Relaxed structures: Ga3AlN4

A uniaxial stress strained Ga3AlN4 along [001]. Positive strain is tensile. The atoms and the rest of the lattice relaxed, so that the only stress is the imposed one.

Ga3AlN4 (I-42m), -1.5% uniaxial strain along [001], relaxed in r2SCAN (VASP):
{"group": "I-42m", "cell": {"a": 4.496, "c": 8.802}, "sites": [["Al", "2a", 0, 0, 0], ["Ga", "2b", 0, 0, 0.5], ["Ga", "4d", 0, 0.5, 0.25], ["N", "8i", 0.2434, 0.2434, 0.1221]]}

Ga3AlN4 (I-42m), -1.5% uniaxial strain along [001], relaxed in PBEsol (Quantum ESPRESSO):
{"group": "I-42m", "cell": {"a": 4.493, "c": 8.8}, "sites": [["Al", "2a", 0, 0, 0], ["Ga", "2b", 0, 0, 0.5], ["Ga", "4d", 0, 0.5, 0.25], ["N", "8i", 0.2443, 0.2443, 0.1224]]}

Ga3AlN4 (I-42m), -3% uniaxial strain along [001], relaxed in r2SCAN (VASP):
{"group": "I-42m", "cell": {"a": 4.521, "c": 8.668}, "sites": [["Al", "2a", 0, 0, 0], ["Ga", "2b", 0, 0, 0.5], ["Ga", "4d", 0, 0.5, 0.25], ["N", "8i", 0.2435, 0.2435, 0.122]]}

Ga3AlN4 (I-42m), -3% uniaxial strain along [001], relaxed in PBEsol (Quantum ESPRESSO):
{"group": "I-42m", "cell": {"a": 4.518, "c": 8.666}, "sites": [["Al", "2a", 0, 0, 0], ["Ga", "2b", 0, 0, 0.5], ["Ga", "4d", 0, 0.5, 0.25], ["N", "8i", 0.2443, 0.2443, 0.1223]]}

Ga3AlN4 (I-42m), -4.5% uniaxial strain along [001], relaxed in r2SCAN (VASP):
{"group": "I-42m", "cell": {"a": 4.546, "c": 8.534}, "sites": [["Al", "2a", 0, 0, 0], ["Ga", "2b", 0, 0, 0.5], ["Ga", "4d", 0, 0.5, 0.25], ["N", "8i", 0.2436, 0.2436, 0.1219]]}

Ga3AlN4 (I-42m), -4.5% uniaxial strain along [001], relaxed in PBEsol (Quantum ESPRESSO):
{"group": "I-42m", "cell": {"a": 4.544, "c": 8.532}, "sites": [["Al", "2a", 0, 0, 0], ["Ga", "2b", 0, 0, 0.5], ["Ga", "4d", 0, 0.5, 0.25], ["N", "8i", 0.2444, 0.2444, 0.1222]]}

Ga3AlN4 (I-42m), -4.5% uniaxial strain along [001], other dimensions held, relaxed in r2SCAN (VASP):
{"group": "I-42m", "cell": {"a": 4.472, "c": 8.534}, "sites": [["Al", "2a", 0, 0, 0], ["Ga", "2b", 0, 0, 0.5], ["Ga", "4d", 0, 0.5, 0.25], ["N", "8i", 0.2435, 0.2435, 0.1219]]}

Ga3AlN4 (I-42m), -4.5% uniaxial strain along [001], other dimensions held, relaxed in PBEsol (Quantum ESPRESSO):
{"group": "I-42m", "cell": {"a": 4.468, "c": 8.532}, "sites": [["Al", "2a", 0, 0, 0], ["Ga", "2b", 0, 0, 0.5], ["Ga", "4d", 0, 0.5, 0.25], ["N", "8i", 0.2443, 0.2443, 0.1222]]}
